Relaxed structures: La2W3O12

In La2W3O12, one W atom in 6 (4-fold site) was replaced by Pb or Bi. All runs used one cell of 34 atoms, in which the atoms and the lattice relaxed.

La2W3O12 (C2/c), relaxed in HISS:
{"group": "C2/c", "cell": {"a": 7.919, "b": 11.816, "c": 11.713, "beta": 109.69}, "sites": [["La", "8f", 0.1819, 0.1268, 0.5953], ["O", "8f", 0.0094, 0.0402, 0.3842], ["O", "8f", 0.0678, 0.3017, 0.4624], ["O", "8f", 0.1183, 0.2119, 0.931], ["O", "8f", 0.1375, 0.461, 0.943], ["O", "8f", 0.1886, 0.2025, 0.2833], ["O", "8f", 0.2231, 0.4169, 0.1894], ["W", "4e", 0, 0.1165, 0.25], ["W", "8f", 0.1535, 0.3525, 0.0449]]}

Pb substituting for W (4-fold site) in La2W3O12 (C2/c), 1 in 6, spin-polarized, relaxed in r2SCAN:
{"group": "C2", "cell": {"a": 8.015, "b": 11.854, "c": 11.63, "beta": 108.18}, "sites": [["La", "4c", 0.152, 0.1206, 0.3415], ["La", "4c", 0.1953, 0.881, 0.8413], ["O", "4c", 0.0026, 0.0425, 0.8673], ["O", "4c", 0.0296, 0.959, 0.6469], ["O", "4c", 0.0621, 0.3085, 0.2227], ["O", "4c", 0.09, 0.7071, 0.703], ["O", "4c", 0.1043, 0.7956, 0.188], ["O", "4c", 0.1099, 0.5488, 0.1976], ["O", "4c", 0.1364, 0.2084, 0.6884], ["O", "4c", 0.1517, 0.4641, 0.6888], ["O", "4c", 0.1875, 0.2063, 0.0385], ["O", "4c", 0.1959, 0.5789, 0.4441], ["O", "4c", 0.2136, 0.7596, 0.4824], ["O", "4c", 0.2258, 0.4174, 0.9376], ["Pb", "2b", 0, 0.8565, 0.5], ["W", "2a", 0, 0.1203, 0], ["W", "4c", 0.1313, 0.6588, 0.3005], ["W", "4c", 0.1635, 0.3548, 0.7912]]}

Pb substituting for W (4-fold site) in La2W3O12 (C2/c), 1 in 6, spin-polarized, relaxed in PBEsol:
{"group": "C2", "cell": {"a": 7.995, "b": 11.774, "c": 11.581, "beta": 108.3}, "sites": [["La", "4c", 0.1511, 0.1213, 0.3409], ["La", "4c", 0.1949, 0.881, 0.8402], ["O", "4c", 0.0038, 0.042, 0.8662], ["O", "4c", 0.0286, 0.9598, 0.6473], ["O", "4c", 0.0636, 0.3093, 0.2236], ["O", "4c", 0.0916, 0.7071, 0.7028], ["O", "4c", 0.1033, 0.7965, 0.1893], ["O", "4c", 0.111, 0.5477, 0.1981], ["O", "4c", 0.1353, 0.209, 0.6885], ["O", "4c", 0.1518, 0.4666, 0.6889], ["O", "4c", 0.1881, 0.2067, 0.0401], ["O", "4c", 0.2008, 0.5767, 0.445], ["O", "4c", 0.2129, 0.7571, 0.4814], ["O", "4c", 0.2285, 0.417, 0.9393], ["Pb", "2b", 0, 0.8553, 0.5], ["W", "2a", 0, 0.1196, 0], ["W", "4c", 0.1313, 0.6592, 0.3016], ["W", "4c", 0.1633, 0.3555, 0.791]]}

Pb substituting for W (4-fold site) in La2W3O12 (C2/c), 1 in 6, spin-polarized, relaxed in HSE06:
{"group": "C2", "cell": {"a": 8.016, "b": 11.893, "c": 11.644, "beta": 108.15}, "sites": [["La", "4c", 0.151, 0.1208, 0.3402], ["La", "4c", 0.1944, 0.8797, 0.8396], ["O", "4c", 0.0075, 0.0422, 0.8687], ["O", "4c", 0.0287, 0.9579, 0.6463], ["O", "4c", 0.0627, 0.3095, 0.2251], ["O", "4c", 0.0894, 0.7069, 0.7026], ["O", "4c", 0.1048, 0.7954, 0.1902], ["O", "4c", 0.112, 0.55, 0.201], ["O", "4c", 0.1363, 0.2092, 0.688], ["O", "4c", 0.1546, 0.4646, 0.6917], ["O", "4c", 0.186, 0.2045, 0.0428], ["O", "4c", 0.1962, 0.584, 0.4466], ["O", "4c", 0.2131, 0.7612, 0.4847], ["O", "4c", 0.2253, 0.4117, 0.9376], ["Pb", "2b", 0, 0.858, 0.5], ["W", "2a", 0, 0.119, 0], ["W", "4c", 0.1317, 0.6599, 0.3017], ["W", "4c", 0.1633, 0.3539, 0.7903]]}

Bi substituting for W (4-fold site) in La2W3O12 (C2/c), 1 in 6, spin-polarized, relaxed in r2SCAN:
{"group": "C2", "cell": {"a": 7.978, "b": 11.807, "c": 11.601, "beta": 108.45}, "sites": [["Bi", "2b", 0, 0.8587, 0.5], ["La", "4c", 0.1588, 0.1237, 0.3453], ["La", "4c", 0.1951, 0.8789, 0.8434], ["O", "4c", 0.0023, 0.0413, 0.8658], ["O", "4c", 0.0317, 0.9592, 0.6445], ["O", "4c", 0.061, 0.3066, 0.2208], ["O", "4c", 0.0806, 0.7077, 0.694], ["O", "4c", 0.1069, 0.7949, 0.1897], ["O", "4c", 0.115, 0.5515, 0.1959], ["O", "4c", 0.1307, 0.2111, 0.6786], ["O", "4c", 0.1489, 0.4668, 0.6889], ["O", "4c", 0.189, 0.204, 0.0396], ["O", "4c", 0.2095, 0.5668, 0.4431], ["O", "4c", 0.213, 0.7711, 0.4913], ["O", "4c", 0.2262, 0.4182, 0.9376], ["W", "2a", 0, 0.1178, 0], ["W", "4c", 0.1407, 0.6544, 0.3082], ["W", "4c", 0.1644, 0.3554, 0.7903]]}

Bi substituting for W (4-fold site) in La2W3O12 (C2/c), 1 in 6, spin-polarized, relaxed in PBEsol:
{"group": "C2", "cell": {"a": 7.96, "b": 11.716, "c": 11.536, "beta": 108.54}, "sites": [["Bi", "2b", 0, 0.8559, 0.5], ["La", "4c", 0.1573, 0.1238, 0.3451], ["La", "4c", 0.1958, 0.8792, 0.8421], ["O", "4c", 0.0039, 0.0407, 0.8645], ["O", "4c", 0.0326, 0.9598, 0.6446], ["O", "4c", 0.0617, 0.3076, 0.2217], ["O", "4c", 0.0819, 0.7085, 0.6909], ["O", "4c", 0.1052, 0.796, 0.1925], ["O", "4c", 0.1144, 0.5514, 0.1963], ["O", "4c", 0.1299, 0.2113, 0.6788], ["O", "4c", 0.1487, 0.4694, 0.6885], ["O", "4c", 0.1895, 0.2041, 0.0415], ["O", "4c", 0.2149, 0.7694, 0.489], ["O", "4c", 0.2151, 0.5643, 0.4448], ["O", "4c", 0.23, 0.4176, 0.9392], ["W", "2a", 0, 0.1167, 0], ["W", "4c", 0.1407, 0.6548, 0.3105], ["W", "4c", 0.165, 0.3559, 0.7897]]}

Bi substituting for W (4-fold site) in La2W3O12 (C2/c), 1 in 6, spin-polarized, relaxed in HSE06:
{"group": "C2", "cell": {"a": 7.979, "b": 11.86, "c": 11.619, "beta": 108.42}, "sites": [["Bi", "2b", 0, 0.8611, 0.5], ["La", "4c", 0.1594, 0.1244, 0.344], ["La", "4c", 0.1932, 0.8775, 0.8423], ["O", "4c", 0.006, 0.0413, 0.8674], ["O", "4c", 0.0296, 0.9579, 0.6443], ["O", "4c", 0.0629, 0.308, 0.223], ["O", "4c", 0.0806, 0.7066, 0.696], ["O", "4c", 0.1081, 0.7945, 0.1914], ["O", "4c", 0.1172, 0.552, 0.1984], ["O", "4c", 0.1303, 0.2118, 0.6797], ["O", "4c", 0.1511, 0.4668, 0.6915], ["O", "4c", 0.1876, 0.2028, 0.0428], ["O", "4c", 0.21, 0.7717, 0.4941], ["O", "4c", 0.2107, 0.5725, 0.4444], ["O", "4c", 0.2253, 0.4128, 0.9375], ["W", "2a", 0, 0.1172, 0], ["W", "4c", 0.1407, 0.6557, 0.3073], ["W", "4c", 0.1629, 0.3545, 0.7893]]}

Bi substituting for W (4-fold site) in La2W3O12 (C2/c), 1 in 6, spin-polarized, relaxed in HISS:
{"group": "C2", "cell": {"a": 7.967, "b": 11.762, "c": 11.588, "beta": 108.4}, "sites": [["Bi", "2b", 0, 0.8604, 0.5], ["La", "4c", 0.1579, 0.1243, 0.3443], ["La", "4c", 0.1949, 0.8783, 0.8426], ["O", "4c", 0.0053, 0.0415, 0.867], ["O", "4c", 0.0308, 0.9575, 0.6429], ["O", "4c", 0.0595, 0.3076, 0.2213], ["O", "4c", 0.0818, 0.7069, 0.6961], ["O", "4c", 0.1071, 0.7948, 0.1918], ["O", "4c", 0.1162, 0.5521, 0.1992], ["O", "4c", 0.1326, 0.2119, 0.6797], ["O", "4c", 0.1517, 0.4669, 0.6916], ["O", "4c", 0.1865, 0.2029, 0.0417], ["O", "4c", 0.2065, 0.7706, 0.4923], ["O", "4c", 0.2085, 0.571, 0.4439], ["O", "4c", 0.228, 0.4142, 0.9371], ["W", "2a", 0, 0.1167, 0], ["W", "4c", 0.1389, 0.6561, 0.3078], ["W", "4c", 0.1647, 0.3548, 0.7897]]}
